Crystal record: Cu2CdSiSe4 (Aem2)

This crystal was built from Cu2CdSnTe4 (I-42m) by rearranging the Cu and Sn atoms into a pattern of space group Aem2, then replacing Sn by Si, then replacing Te by Se.

Structure relaxed by r2SCAN in our DFT code. Relaxed separately: PBEsol (our DFT code) and the machine-learned potential PET-MAD-S 1.6.

Computing times, on virtual CPUs of a shared AMD EPYC server
Method | k-points | One run
r2SCAN (our DFT code) | 4×4×4 | 89 s on 2 CPUs
r2SCAN (GPAW) | 4×4×4 | not given
PBEsol (our DFT code) | 4×4×4 | 1.9 min on 1 CPU
r2SCAN+SOC (our DFT code) | 4×4×4 | 2.3 min on 6 CPUs
PET-MAD-S 1.6 | n/a | under 1 s on 1 CPU
One run is the wall time to compute the 16-atom cell from scratch, at fixed geometry with those k-points, plus any analysis of its bands, orbitals and charges, which differs between methods.

The density of states is a broadened average over interpolated bands, and can be 20% or more from the value at the Fermi level itself.

Method | Formation energy (eV/atom) | Volume per atom (Å³) | Bulk modulus (GPa) | Density of states within 0.4 eV of E_F (states/eV per atom)
r2SCAN | −0.369 | 22.81 | n/a | 0.25
PBEsol | −0.272 | 22.25 | n/a | 0.26
PET-MAD-S 1.6 | −0.368 | 22.85 | 57 | n/a

It has no band gap in r2SCAN, and the states at the Fermi level are mainly Se p and Cu d.

At 0 K, PET-MAD-S 1.6 finds no imaginary vibration in a supercell of 64 atoms.

The crystal is orthorhombic (Aem2). Its primitive cell in POSCAR format:
Cu2CdSiSe4
1.0
-2.8526 2.8526 5.6809
2.8526 -2.8526 5.6809
5.6313 5.6313 0
Cu Si Cd Se
4 2 2 8
Direct
0.9851 0.4851 0.25
0.4851 0.9851 0.25
0.4993 0.4993 0.9893
0.9993 0.9993 0.5107
0.5124 0.0124 0.75
0.0124 0.5124 0.75
0.9998 0.9998 0.0165
0.4998 0.4998 0.4835
0.1344 0.5979 0.9947
0.6344 0.0979 0.5053
0.1279 0.1279 0.2777
0.6434 0.6434 0.7598
0.5979 0.1344 0.9947
0.0979 0.6344 0.5053
0.6279 0.6279 0.2223
0.1434 0.1434 0.7402